Relaxed structures from a DFT study of interstitial Si in AlP (F-43m)

They can include metastable forms, forms that only their symmetry keeps from distorting, and reference structures, such as a clean host or a free molecule. Many lattices were held, and may come from another functional.

A supercell with the defect (32 Al, 32 P and 1 Si atoms, charge +2), relaxed in r2SCAN:
65
Lattice="0 10.945 0 -10.945 0 0 0 0 10.945" pbc="T T T"
Al -2.737 2.756 0.02
Al -0.016 5.479 0.017
Al -8.188 8.207 0.02
Al -5.465 10.928 0.017
Al -8.089 2.855 0.11
Al -0.129 10.815 0.13
P -9.579 1.365 1.341
P -4.103 1.368 1.362
P -1.372 4.111 1.373
P -6.771 4.173 1.44
P -9.576 6.841 1.362
P -4.106 6.837 1.376
P -1.448 9.495 1.45
P -6.833 9.572 1.373
Al -0.018 2.756 2.738
Al -2.74 5.476 2.741
Al -5.468 8.204 2.741
Al -8.188 10.926 2.738
Al -2.764 0.01 2.765
Al -5.446 2.727 2.761
Al -8.216 5.498 2.761
Al -10.934 8.18 2.765
P -6.847 1.367 4.104
P -1.361 1.368 4.104
P -9.577 4.097 4.104
P -4.105 4.109 4.106
P -6.835 6.839 4.106
P -1.375 6.837 4.108
P -9.576 9.583 4.104
P -4.106 9.569 4.108
Al -5.448 0.008 5.449
Al -2.76 2.727 5.447
Al -10.935 5.496 5.449
Al -8.216 8.184 5.447
Al -8.189 2.755 5.468
Al -5.468 5.476 5.469
Al -2.74 8.204 5.469
Al -0.016 10.928 5.466
P -4.103 1.367 6.849
P -6.836 4.108 6.837
P -1.439 4.173 6.772
P -9.577 6.841 6.849
P -4.105 6.839 6.836
P -6.771 9.505 6.772
P -1.372 9.572 6.834
P -9.577 1.367 6.862
Al -0.109 2.855 8.09
Al -8.088 10.835 8.09
Al -5.466 2.755 8.19
Al -8.189 5.478 8.191
Al -2.759 5.498 8.217
Al -5.446 8.184 8.218
Al -0.018 8.207 8.189
Al -2.737 10.926 8.189
Si -9.592 1.351 9.593
P -6.861 1.367 9.578
P -1.339 1.365 9.58
P -9.577 4.083 9.578
P -4.103 4.096 9.578
P -6.847 6.841 9.578
P -1.361 6.841 9.577
P -9.579 9.605 9.58
P -4.103 9.583 9.577
Al -5.448 5.496 10.937
Al -2.764 8.18 10.936

A supercell with the defect (108 Al, 108 P and 1 Si atoms, charge +2), relaxed in r2SCAN:
217
Lattice="0 16.4175 0 -16.4175 0 0 0 0 16.4175" pbc="T T T"
Al -5.479 -0.001 0.001
Al -8.203 2.737 0.001
Al -2.748 2.758 0.022
Al -5.475 5.475 0.004
Al -0.022 5.484 0.022
Al -13.68 8.215 0.001
Al -8.201 8.216 -0.001
Al -2.739 8.211 0.004
Al -10.942 10.942 0.004
Al -5.48 10.937 0
Al -0.001 10.938 0.001
Al -13.659 13.669 0.022
Al -8.206 13.679 0.004
Al -10.933 16.395 0.022
Al -13.558 2.859 0.124
Al -0.123 16.294 0.123
P -15.049 1.368 1.345
P -9.579 1.37 1.365
P -4.102 1.365 1.365
P -6.841 4.104 1.368
P -1.376 4.111 1.376
P -12.233 4.184 1.449
P -15.047 6.838 1.365
P -4.106 6.842 1.368
P -9.561 6.856 1.375
P -12.314 9.576 1.368
P -6.841 9.576 1.37
P -1.368 9.576 1.368
P -15.052 12.315 1.365
P -9.576 12.311 1.368
P -4.12 12.297 1.376
P -12.306 15.041 1.376
P -6.841 15.049 1.368
P -1.448 14.969 1.448
Al -5.475 2.74 2.739
Al -0.022 2.758 2.749
Al -8.2 5.477 2.74
Al -10.941 8.217 2.74
Al -5.474 8.21 2.739
Al -0.004 8.211 2.739
Al -13.677 10.942 2.739
Al -8.207 10.943 2.739
Al -2.74 10.936 2.741
Al -5.481 13.677 2.741
Al -13.659 16.396 2.749
Al -8.206 16.413 2.739
Al -2.774 0.008 2.774
Al -10.907 2.727 2.774
Al -13.69 5.51 2.775
Al -2.75 5.486 2.75
Al -16.409 13.643 2.774
Al -10.931 13.667 2.75
P -12.317 1.37 4.103
P -6.841 1.367 4.103
P -1.365 1.365 4.103
P -15.047 4.101 4.103
P -9.561 4.112 4.12
P -4.106 4.103 4.106
P -6.838 6.842 4.107
P -1.367 6.842 4.106
P -12.305 6.856 4.12
P -15.05 9.576 4.103
P -9.575 9.579 4.107
P -4.106 9.574 4.107
P -12.314 12.311 4.106
P -6.843 12.311 4.107
P -1.376 12.297 4.12
P -9.576 15.05 4.106
P -4.12 15.041 4.12
P -15.052 15.052 4.103
Al -5.48 0 5.48
Al -0.001 -0.001 5.479
Al -13.68 2.737 5.479
Al -8.201 2.736 5.48
Al -2.739 2.74 5.475
Al -10.94 5.477 5.481
Al -5.474 5.475 5.474
Al -0.004 5.475 5.475
Al -13.681 8.216 5.48
Al -8.207 8.21 5.474
Al -2.738 8.21 5.475
Al -10.943 10.943 5.474
Al -5.474 10.943 5.474
Al 0.001 10.937 5.48
Al -13.677 13.679 5.475
Al -8.207 13.679 5.475
Al -2.74 13.677 5.481
Al -10.942 16.413 5.475
P -15.049 1.368 6.841
P -9.579 1.368 6.841
P -4.102 1.367 6.841
P -12.313 4.104 6.841
P -6.841 4.106 6.841
P -1.368 4.104 6.841
P -15.049 6.838 6.841
P -9.575 6.842 6.843
P -4.106 6.842 6.839
P -12.312 9.577 6.841
P -6.841 9.576 6.841
P -1.37 9.576 6.841
P -15.05 12.315 6.841
P -9.575 12.311 6.839
P -4.106 12.311 6.844
P -12.314 15.049 6.841
P -6.841 15.047 6.841
P -1.368 15.049 6.841
Al -13.68 -0.001 8.203
Al -8.201 0.001 8.201
Al -10.942 2.74 8.206
Al -5.48 2.736 8.202
Al 0 2.737 8.203
Al -13.677 5.475 8.206
Al -8.206 5.475 8.207
Al -2.74 5.477 8.201
Al -10.942 8.211 8.207
Al -5.474 8.21 8.207
Al 0.001 8.216 8.201
Al -13.681 10.938 8.202
Al -8.207 10.944 8.207
Al -2.738 10.943 8.207
Al -10.941 13.677 8.201
Al -5.474 13.679 8.207
Al -0.004 13.679 8.207
Al -2.739 16.413 8.207
P -12.316 1.365 9.579
P -6.84 1.368 9.579
P -1.365 1.371 9.579
P -15.052 4.101 9.579
P -9.575 4.103 9.575
P -4.12 4.112 9.562
P -12.314 6.842 9.575
P -6.843 6.842 9.575
P -1.375 6.856 9.562
P -15.049 9.577 9.579
P -9.575 9.574 9.575
P -4.106 9.579 9.575
P -12.305 12.298 9.562
P -6.838 12.311 9.575
P -1.367 12.311 9.576
P -9.561 15.042 9.562
P -4.106 15.05 9.576
P -15.047 15.052 9.579
Al -10.907 0.009 10.907
Al -8.206 2.74 10.942
Al -2.774 2.727 10.907
Al -13.659 2.758 10.933
Al -16.408 5.51 10.907
Al -10.931 5.486 10.931
Al -5.48 5.477 10.941
Al -13.677 8.211 10.942
Al -8.206 8.211 10.943
Al -2.74 8.217 10.941
Al -10.94 10.937 10.941
Al -5.474 10.943 10.943
Al -0.004 10.942 10.943
Al -13.69 13.643 10.907
Al -8.2 13.677 10.941
Al -2.75 13.667 10.932
Al -5.475 16.413 10.943
Al -0.022 16.395 10.933
P -1.449 4.184 12.233
P -12.233 14.969 12.233
P -15.049 1.368 12.338
P -9.579 1.365 12.317
P -4.102 1.37 12.317
P -12.305 4.112 12.305
P -6.84 4.104 12.314
P -15.052 6.838 12.317
P -9.575 6.842 12.314
P -4.12 6.856 12.306
P -12.313 9.577 12.314
P -6.841 9.577 12.312
P -1.368 9.576 12.314
P -15.047 12.315 12.317
P -9.561 12.298 12.306
P -4.106 12.311 12.315
P -6.841 15.049 12.314
P -1.376 15.041 12.306
Al -0.124 2.86 13.558
Al -13.558 16.293 13.558
Al -8.203 -0.001 13.681
Al -5.478 2.737 13.681
Al -10.933 2.758 13.659
Al -13.659 5.484 13.659
Al -8.206 5.475 13.677
Al -2.774 5.51 13.69
Al -10.942 8.211 13.677
Al -5.48 8.216 13.682
Al 0 8.215 13.681
Al -13.68 10.939 13.681
Al -8.201 10.938 13.682
Al -2.739 10.942 13.678
Al -10.907 13.643 13.69
Al -5.475 13.679 13.678
Al -0.022 13.669 13.66
Al -2.748 16.396 13.66
Si -15.048 1.37 15.047
P -12.337 1.368 15.05
P -6.841 1.368 15.05
P -1.344 1.368 15.049
P -15.049 4.08 15.05
P -4.102 4.101 15.047
P -6.84 6.838 15.05
P -1.365 6.838 15.047
P -15.049 9.576 15.05
P -9.579 9.577 15.05
P -12.317 12.315 15.047
P -15.049 15.073 15.049
P -9.579 15.052 15.047
P -9.579 4.101 15.052
P -12.316 6.838 15.052
P -4.102 9.576 15.05
P -6.841 12.315 15.05
P -1.365 12.315 15.053
P -4.102 15.052 15.053
Al -10.907 5.51 16.409
Al -2.774 13.643 16.409

A supercell with the defect (32 Al, 32 P and 1 Si atoms, charge +2), relaxed in HSE06 with r2SCAN's correction to the forces for the k-mesh:
65
Lattice="0 10.9393 0 -10.9393 0 0 0 0 10.9393" pbc="T T T"
Al -2.732 2.753 0.018
Al -0.013 5.475 0.015
Al -8.185 8.206 0.018
Al -5.464 10.925 0.015
Al -8.077 2.862 0.115
Al -0.14 10.799 0.141
P -9.574 1.364 1.329
P -4.1 1.367 1.36
P -1.37 4.109 1.371
P -6.762 4.176 1.445
P -9.571 6.839 1.36
P -4.105 6.834 1.375
P -6.829 9.568 1.371
P -1.456 9.482 1.457
Al -0.017 2.753 2.733
Al -2.738 5.472 2.739
Al -5.466 8.2 2.739
Al -8.185 10.922 2.733
Al -2.765 0.012 2.766
Al -5.442 2.724 2.761
Al -8.214 5.496 2.76
Al -10.927 8.174 2.766
P -6.846 1.366 4.102
P -1.359 1.368 4.101
P -9.572 4.093 4.102
P -4.103 4.107 4.104
P -6.831 6.835 4.104
P -1.374 6.834 4.106
P -9.571 9.58 4.101
P -4.105 9.564 4.106
Al -5.444 0.01 5.445
Al -2.759 2.724 5.443
Al -10.928 5.494 5.445
Al -8.214 8.179 5.443
Al -8.187 2.751 5.467
Al -5.466 5.472 5.467
Al -2.738 8.2 5.467
Al -0.013 10.925 5.465
P -4.101 1.366 6.847
P -6.834 4.105 6.835
P -1.444 4.176 6.763
P -9.572 6.837 6.847
P -4.103 6.835 6.833
P -6.762 9.494 6.763
P -1.37 9.568 6.83
P -9.573 1.365 6.867
Al -0.113 2.862 8.078
Al -8.076 10.824 8.077
Al -5.466 2.751 8.188
Al -8.187 5.472 8.188
Al -2.759 5.496 8.215
Al -5.442 8.179 8.215
Al -0.017 8.206 8.186
Al -2.732 10.922 8.186
Si -9.591 1.346 9.593
P -6.866 1.365 9.574
P -1.328 1.364 9.575
P -9.573 4.073 9.574
P -4.101 4.093 9.573
P -6.846 6.837 9.573
P -1.359 6.839 9.572
P -9.574 9.611 9.575
P -4.1 9.58 9.572
Al -5.444 5.494 10.93
Al -2.765 8.174 10.928

A supercell with the defect (32 Al, 32 P and 1 Si atoms, charge +2), relaxed in PBEsol with r2SCAN's correction to the forces for the k-mesh:
65
Lattice="0 10.9427 0 -10.9427 0 0 0 0 10.9427" pbc="T T T"
Al -2.732 2.751 0.015
Al -0.013 5.47 0.015
Al -8.191 8.21 0.015
Al -5.471 10.928 0.015
Al -8.077 2.865 0.126
Al -0.132 10.809 0.134
P -9.575 1.367 1.328
P -4.103 1.367 1.358
P -1.372 4.108 1.373
P -9.575 6.839 1.358
P -4.105 6.837 1.376
P -6.834 9.57 1.373
P -6.756 4.185 1.453
P -1.456 9.486 1.457
Al -0.014 2.751 2.733
Al -2.738 5.474 2.739
Al -5.468 8.204 2.739
Al -8.191 10.928 2.733
Al -2.764 0.013 2.765
Al -5.442 2.723 2.764
Al -8.218 5.499 2.764
Al -10.929 8.178 2.765
P -6.85 1.366 4.105
P -1.357 1.367 4.104
P -9.575 4.092 4.105
P -4.104 4.109 4.105
P -6.832 6.838 4.105
P -1.375 6.837 4.106
P -9.575 9.584 4.104
P -4.105 9.567 4.106
Al -5.443 0.012 5.445
Al -2.763 2.723 5.444
Al -10.929 5.498 5.445
Al -8.218 8.179 5.444
Al -8.192 2.75 5.474
Al -5.467 5.474 5.469
Al -2.738 8.203 5.469
Al -0.013 10.928 5.472
P -6.835 4.106 6.836
P -1.452 4.185 6.757
P -4.104 6.838 6.833
P -6.756 9.49 6.757
P -1.372 9.57 6.835
P -9.576 1.366 6.879
P -4.103 1.366 6.851
P -9.575 6.838 6.851
Al -0.125 2.865 8.078
Al -8.077 10.816 8.078
Al -5.473 2.75 8.193
Al -8.192 5.469 8.193
Al -2.763 5.499 8.219
Al -5.442 8.179 8.219
Al -0.014 8.21 8.192
Al -2.732 10.928 8.192
Si -9.58 1.362 9.581
P -6.878 1.366 9.577
P -1.327 1.367 9.576
P -9.576 4.064 9.577
P -4.103 4.092 9.576
P -6.85 6.838 9.576
P -1.357 6.839 9.576
P -9.575 9.614 9.576
P -4.103 9.584 9.576
Al -5.443 5.498 10.93
Al -2.764 8.178 10.93
